Computed properties of NbV2Mo (F-43m)

NbV2Mo was built from NbW2Mo (F-43m) by replacing W by V.

r2SCAN: meta-GGA DFT (our DFT code), gave the structure
PBEsol: plane-wave DFT (our DFT code), relaxed for itself

Computing times, on virtual CPUs of a shared AMD EPYC server
Method | k-points | One run
r2SCAN (our DFT code) | 9×9×9 | 21 s on 1 CPU
PBEsol (our DFT code) | 9×9×9 | 9.1 s on 1 CPU
SCAN+rVV10 (VASP) | 9×9×9 | not given
rSCAN (GPAW) | 9×9×9 | not given
HSE06 (our DFT code) | 7×7×7 | 44 s on 2 CPUs
HISS (our DFT code) | 7×7×7 | 41 s on 2 CPUs
One run is the wall time to compute the 4-atom cell from scratch, at fixed geometry with those k-points, plus any analysis of its bands, orbitals and charges, which differs between methods.

The plasma energy is the unscreened one, from the bands' slopes on the Fermi surface, which was sampled on a fine grid of its own, and not on the k-mesh. It is not the plasmon's energy, which is shifted by transitions between bands. Among metals that have been measured, Drude fits to optical data mostly come within 10% of such values for simple and noble metals. They are up to about 40% lower for transition metals and their compounds, and lower still for strongly correlated ones. The resistivity is only the part that phonons cause in a perfect, ordered crystal, by the Boltzmann equation with harmonic phonons and no thermal expansion. In tests, half of 74 compounds measured 1.1 to 2 times r2SCAN's value, or 1.2 to 2.1 times PBEsol's, in part from their defects. A quarter measured more, carbides often several times as much, and a few about a third less than was computed. With a mean free path under about 3 nm a real metal's resistivity begins to saturate. That is left out, and may be why PBEsol puts titanium's and vanadium's about 25% high. Vanadium's is 60% high in r2SCAN, which makes its coupling too strong.

The crystal is cubic, F-43m (No. 216), with a = 6.215 Å. Its sites are Nb 4a (0, 0, 0); Mo 4d (1/4, 1/4, 3/4); V 4b (0, 0, 1/2), 4c (1/4, 1/4, 1/4).

At 0 K, r2SCAN finds no imaginary vibration in a supercell of 256 atoms, though the hybrid HSE06 in our DFT code finds it unstable against strain.

Property | Method and value
Formation energy (eV/atom) | r2SCAN gives −0.020, PBEsol gives −0.022
Volume per atom (Å³) | r2SCAN gives 15.00, PBEsol gives 14.66
Resistivity from phonons at 300 K (mean over directions), in μΩ cm | r2SCAN gives 18.61, PBEsol gives 14.83
Drude plasma energy (mean over directions), in eV | r2SCAN gives 7.46, PBEsol gives 7.64

It has no band gap in r2SCAN.